Relaxed structures: HfZnBi

Shear strain was applied to HfZnBi between [110] and [001]. The strain is the decrease of the right angle between them, in hundredths of a radian. Indices refer to the conventional cell of the ordered crystal (I4/mmm). On the tetragonal axes of the simpler crystal in which Zn and Bi aren't told apart, [001] is of the type <001> and [110] is of the type <100>. Only the atoms relaxed in the strained cells.

HfZnBi (I4/mmm), +1.5% shear strain between [110] and [001], relaxed in r2SCAN (VASP):
{"group": "C2/m", "cell": {"a": 6.14, "b": 6.139, "c": 7.702, "beta": 112.63}, "sites": [["Bi", "4i", 0.1548, 0.5, 0.317], ["Hf", "4e", 0.25, 0.25, 0], ["Zn", "4i", 0.1312, 0, 0.2713]]}

HfZnBi (I4/mmm), +1.5% shear strain between [110] and [001], relaxed in PBEsol (VASP):
{"group": "C2/m", "cell": {"a": 6.058, "b": 6.058, "c": 7.677, "beta": 112.38}, "sites": [["Bi", "4i", 0.1562, 0.5, 0.3202], ["Hf", "4e", 0.25, 0.25, 0], ["Zn", "4i", 0.1317, 0, 0.2712]]}

HfZnBi (I4/mmm), +3% shear strain between [110] and [001], relaxed in r2SCAN (VASP):
{"group": "C2/m", "cell": {"a": 6.14, "b": 6.139, "c": 7.66, "beta": 111.9}, "sites": [["Bi", "4i", 0.1515, 0.5, 0.317], ["Hf", "4e", 0.25, 0.25, 0], ["Zn", "4i", 0.1279, 0, 0.2713]]}

HfZnBi (I4/mmm), +3% shear strain between [110] and [001], relaxed in PBEsol (VASP):
{"group": "C2/m", "cell": {"a": 6.059, "b": 6.058, "c": 7.636, "beta": 111.64}, "sites": [["Bi", "4i", 0.1523, 0.5, 0.3202], ["Hf", "4e", 0.25, 0.25, 0], ["Zn", "4i", 0.1277, 0, 0.2713]]}

HfZnBi (I4/mmm), +4.5% shear strain between [110] and [001], relaxed in r2SCAN (VASP):
{"group": "C2/m", "cell": {"a": 6.141, "b": 6.139, "c": 7.618, "beta": 111.16}, "sites": [["Bi", "4i", 0.1486, 0.5, 0.317], ["Hf", "4e", 0.25, 0.25, 0], ["Zn", "4i", 0.1256, 0, 0.2714]]}

HfZnBi (I4/mmm), +4.5% shear strain between [110] and [001], relaxed in PBEsol (VASP):
{"group": "C2/m", "cell": {"a": 6.059, "b": 6.058, "c": 7.594, "beta": 110.91}, "sites": [["Bi", "4i", 0.1486, 0.5, 0.3203], ["Hf", "4e", 0.25, 0.25, 0], ["Zn", "4i", 0.124, 0, 0.2712]]}
